Relaxed structures: Hf4CN3

In Hf4CN3, one N atom in 12 was replaced by H, O or S. All runs used one cell of 32 atoms, in which the atoms and the lattice relaxed.

H substituting for N in Hf4CN3 (Pm-3m), 1 in 12, relaxed in PBE (VASP):
{"group": "I4/mmm", "cell": {"a": 9.122, "c": 9.136}, "sites": [["C", "8h", 0.2497, 0.2497, 0.5], ["H", "2a", 0, 0, 0], ["Hf", "4d", 0, 0.5, 0.25], ["Hf", "4e", 0, 0, 0.2527], ["Hf", "8f", 0.25, 0.25, 0.25], ["Hf", "8i", 0, 0.2521, 0], ["Hf", "8j", 0, 0.2487, 0.5], ["N", "2b", 0, 0, 0.5], ["N", "4c", 0, 0.5, 0], ["N", "16n", 0, 0.2522, 0.2518]]}

O substituting for N in Hf4CN3 (Pm-3m), 1 in 12, relaxed in PBE (VASP):
{"group": "I4/mmm", "cell": {"a": 9.127, "c": 9.133}, "sites": [["C", "8h", 0.2485, 0.2485, 0], ["Hf", "4d", 0, 0.5, 0.25], ["Hf", "4e", 0, 0, 0.2592], ["Hf", "8f", 0.25, 0.25, 0.25], ["Hf", "8i", 0, 0.2582, 0], ["Hf", "8j", 0, 0.2487, 0.5], ["N", "2b", 0, 0, 0.5], ["N", "4c", 0, 0.5, 0], ["N", "16n", 0, 0.2489, 0.249], ["O", "2a", 0, 0, 0]]}

S substituting for N in Hf4CN3 (Pm-3m), 1 in 12, relaxed in PBE (VASP):
{"group": "I4/mmm", "cell": {"a": 9.213, "c": 9.214}, "sites": [["C", "8h", 0.25, 0.25, 0.5], ["Hf", "4d", 0, 0.5, 0.25], ["Hf", "4e", 0, 0, 0.2667], ["Hf", "8f", 0.25, 0.25, 0.25], ["Hf", "8i", 0, 0.2667, 0], ["Hf", "8j", 0, 0.2481, 0.5], ["N", "2b", 0, 0, 0.5], ["N", "4c", 0, 0.5, 0], ["N", "16n", 0, 0.2508, 0.2507], ["S", "2a", 0, 0, 0]]}
